Monoclinic As2PN5 from first principles

This crystal was modelled from P3N5 (Imm2) by replacing 66.7% of the P by As in an ordered pattern.

We optimised the atoms and lattice with plane-wave PBEsol in VASP, keeping the symmetry. We then ran the hybrid HSE06@PBE (GPAW) and GLLB-SC (GPAW) on the result.

Computing times, on virtual CPUs of a shared Intel Xeon server
Method | k-points | One run
PBEsol (VASP) | 9×9×9 | not given
GLLB-SC (GPAW) | 9×9×9 | 11 min on 2 CPUs
HSE06@PBE (GPAW) | 5×5×5 | 13 min on 4 CPUs
One run is the wall time to compute the 8-atom cell from scratch, at fixed geometry with those k-points, plus any analysis of its bands, orbitals and charges, which differs between methods.

The formation energy's elemental references include orthorhombic P.

Property | Method and value
Band gap (eV) | PBEsol gives 1.89, HSE06@PBE gives 3.27, GLLB-SC gives 3.35
Formation energy (eV/atom) | PBEsol gives 0.318
Volume per atom (Å³) | PBEsol gives 10.60
Mean static permittivity | PBEsol gives 13.1
Bulk modulus (GPa) | PBEsol gives 105
Harmonic-mean electron mass (m_e) | PBEsol gives 0.327, GLLB-SC gives 0.327
Harmonic-mean hole mass (m_e) | PBEsol gives 1.47, GLLB-SC gives 1.62
Mean electronic permittivity | PBEsol gives 6.38
Shear modulus (GPa) | PBEsol gives 80
Debye temperature from elasticity (K) | PBEsol gives 605

In PBEsol the gap is indirect; the valence edge is mainly N p; the conduction edge is mainly N s and As s.

At 0 K, PBEsol finds no imaginary vibration at the zone centre. In PBEsol it is unstable against its elements.

The crystal is monoclinic (Cm). Its primitive cell in extended XYZ format, in Å:
8
Lattice="0 -2.7604 0 -0.024 0 4.5467 -6.7667 1.3802 2.3088" pbc="T T T"
N -3.874 -1.38 5.551
N -3.041 0 3.144
N -1.436 0 4.922
N -6.745 0 4.854
N -5.278 -1.38 2.675
As -2.505 -1.38 4.284
As -6.73 -1.38 3.787
P -4.329 0 2.038

P has 5 N at 1.70 to 1.79 Å.